Relaxed structures: CdHgZn4Te6

In CdHgZn4Te6, every Te atom was replaced by S or Se. Each began in the structure of CdHgZn4Te6, and the atoms and the lattice relaxed within its symmetry.

CdHgZn4Te6 (P3m1), relaxed in HSE06 (our DFT code):
{"group": "P3m1", "cell": {"a": 4.431, "c": 21.949}, "sites": [["Cd", "1a", 0, 0, 0.841], ["Hg", "1c", "2/3", "1/3", 0.6627], ["Te", "1a", 0, 0, 0.2913], ["Te", "1a", 0, 0, 0.6121], ["Te", "1a", 0, 0, 0.97], ["Te", "1c", "2/3", "1/3", 0.1306], ["Te", "1c", "2/3", "1/3", 0.4521], ["Te", "1c", "2/3", "1/3", 0.7906], ["Zn", "1a", 0, 0, 0.1696], ["Zn", "1a", 0, 0, 0.4906], ["Zn", "1c", "2/3", "1/3", 0.0089], ["Zn", "1c", "2/3", "1/3", 0.3304]]}

CdHgZn4Te6 (P3m1), relaxed in r2SCAN-L (VASP):
{"group": "P3m1", "cell": {"a": 4.428, "c": 22.044}, "sites": [["Cd", "1a", 0, 0, 0.8429], ["Hg", "1c", "2/3", "1/3", 0.6629], ["Te", "1a", 0, 0, 0.2909], ["Te", "1a", 0, 0, 0.609], ["Te", "1a", 0, 0, 0.9719], ["Te", "1c", "2/3", "1/3", 0.1314], ["Te", "1c", "2/3", "1/3", 0.4505], ["Te", "1c", "2/3", "1/3", 0.7913], ["Zn", "1a", 0, 0, 0.1702], ["Zn", "1a", 0, 0, 0.4887], ["Zn", "1c", "2/3", "1/3", 0.0106], ["Zn", "1c", "2/3", "1/3", 0.3298]]}

CdHgZn4Te6 (P3m1), relaxed in LDA (SIESTA):
{"group": "P3m1", "cell": {"a": 4.378, "c": 21.662}, "sites": [["Cd", "1a", 0, 0, 0.8422], ["Hg", "1c", "2/3", "1/3", 0.6634], ["Te", "1a", 0, 0, 0.2911], ["Te", "1a", 0, 0, 0.6114], ["Te", "1a", 0, 0, 0.9705], ["Te", "1c", "2/3", "1/3", 0.1307], ["Te", "1c", "2/3", "1/3", 0.4515], ["Te", "1c", "2/3", "1/3", 0.7918], ["Zn", "1a", 0, 0, 0.1693], ["Zn", "1a", 0, 0, 0.4894], ["Zn", "1c", "2/3", "1/3", 0.0088], ["Zn", "1c", "2/3", "1/3", 0.3298]]}

CdHgZn4S6 (P3m1), relaxed in HSE06 (our DFT code):
{"group": "P3m1", "cell": {"a": 3.935, "c": 19.515}, "sites": [["Cd", "1a", 0, 0, 0.8438], ["Hg", "1c", "2/3", "1/3", 0.6622], ["S", "1a", 0, 0, 0.291], ["S", "1a", 0, 0, 0.6072], ["S", "1a", 0, 0, 0.9738], ["S", "1c", "2/3", "1/3", 0.1325], ["S", "1c", "2/3", "1/3", 0.4495], ["S", "1c", "2/3", "1/3", 0.7912], ["Zn", "1a", 0, 0, 0.1705], ["Zn", "1a", 0, 0, 0.487], ["Zn", "1c", "2/3", "1/3", 0.0121], ["Zn", "1c", "2/3", "1/3", 0.3291]]}

CdHgZn4S6 (P3m1), relaxed in r2SCAN-L (VASP):
{"group": "P3m1", "cell": {"a": 3.917, "c": 19.603}, "sites": [["Cd", "1a", 0, 0, 0.8468], ["Hg", "1c", "2/3", "1/3", 0.6626], ["S", "1a", 0, 0, 0.2903], ["S", "1a", 0, 0, 0.603], ["S", "1a", 0, 0, 0.9766], ["S", "1c", "2/3", "1/3", 0.1338], ["S", "1c", "2/3", "1/3", 0.4469], ["S", "1c", "2/3", "1/3", 0.792], ["Zn", "1a", 0, 0, 0.1714], ["Zn", "1a", 0, 0, 0.4842], ["Zn", "1c", "2/3", "1/3", 0.0148], ["Zn", "1c", "2/3", "1/3", 0.3276]]}

CdHgZn4Se6 (P3m1), relaxed in HSE06 (our DFT code):
{"group": "P3m1", "cell": {"a": 4.127, "c": 20.45}, "sites": [["Cd", "1a", 0, 0, 0.8429], ["Hg", "1c", "2/3", "1/3", 0.6624], ["Se", "1a", 0, 0, 0.2911], ["Se", "1a", 0, 0, 0.6089], ["Se", "1a", 0, 0, 0.9726], ["Se", "1c", "2/3", "1/3", 0.1319], ["Se", "1c", "2/3", "1/3", 0.4504], ["Se", "1c", "2/3", "1/3", 0.7912], ["Zn", "1a", 0, 0, 0.1701], ["Zn", "1a", 0, 0, 0.4881], ["Zn", "1c", "2/3", "1/3", 0.0109], ["Zn", "1c", "2/3", "1/3", 0.3294]]}

CdHgZn4Se6 (P3m1), relaxed in r2SCAN-L (VASP):
{"group": "P3m1", "cell": {"a": 4.115, "c": 20.571}, "sites": [["Cd", "1a", 0, 0, 0.8452], ["Hg", "1c", "2/3", "1/3", 0.6629], ["Se", "1a", 0, 0, 0.2906], ["Se", "1a", 0, 0, 0.6055], ["Se", "1a", 0, 0, 0.9745], ["Se", "1c", "2/3", "1/3", 0.1325], ["Se", "1c", "2/3", "1/3", 0.4486], ["Se", "1c", "2/3", "1/3", 0.7919], ["Zn", "1a", 0, 0, 0.1709], ["Zn", "1a", 0, 0, 0.4863], ["Zn", "1c", "2/3", "1/3", 0.0125], ["Zn", "1c", "2/3", "1/3", 0.3287]]}

CdHgZn4Se6 (P3m1), relaxed in LDA (SIESTA):
{"group": "P3m1", "cell": {"a": 4.07, "c": 20.277}, "sites": [["Cd", "1a", 0, 0, 0.8446], ["Hg", "1c", "2/3", "1/3", 0.6631], ["Se", "1a", 0, 0, 0.2907], ["Se", "1a", 0, 0, 0.6074], ["Se", "1a", 0, 0, 0.9733], ["Se", "1c", "2/3", "1/3", 0.1321], ["Se", "1c", "2/3", "1/3", 0.4494], ["Se", "1c", "2/3", "1/3", 0.7921], ["Zn", "1a", 0, 0, 0.1701], ["Zn", "1a", 0, 0, 0.4867], ["Zn", "1c", "2/3", "1/3", 0.0115], ["Zn", "1c", "2/3", "1/3", 0.3288]]}
